Relaxed structures: BiSbSe2Te

In a sheet of BiSbSe2Te, every Bi atom was replaced by Ga, As or In. Each began in the structure of BiSbSe2Te, and the atoms and the in-plane lattice relaxed within its symmetry.

A sheet of GaSbSe2Te, unstable to distortion according to a learned potential, relaxed in PBEsol (VASP):
5
Lattice="3.9348 0 0 -1.9674 3.4076 0 0 0 19.761" pbc="T T F"
Se 0 2.272 6.344
Sb 1.967 1.136 7.915
Te 0 0 10.01
Ga 0 2.272 11.883
Se 1.967 1.136 13.063

A sheet of AsSbSe2Te, unstable to distortion according to a learned potential, relaxed in PBEsol (VASP):
5
Lattice="3.9503 0 0 -1.9751 3.421 0 0 0 19.7128" pbc="T T F"
Se 0 2.281 6.264
Sb 1.975 1.14 7.853
Te 0 0 9.971
As 0 2.281 11.829
Se 1.975 1.14 13.178

A sheet of InSbSe2Te, held on the lattice of BiSbSe2Te, relaxed in PBEsol (VASP):
5
Lattice="4.1362 0 0 -2.0681 3.5821 0 0 0 20.1986" pbc="T T F"
Se 0 2.388 6.652
Sb 2.068 1.194 8.103
Te 0 0 10.104
In 0 2.388 12.088
Se 2.068 1.194 13.345
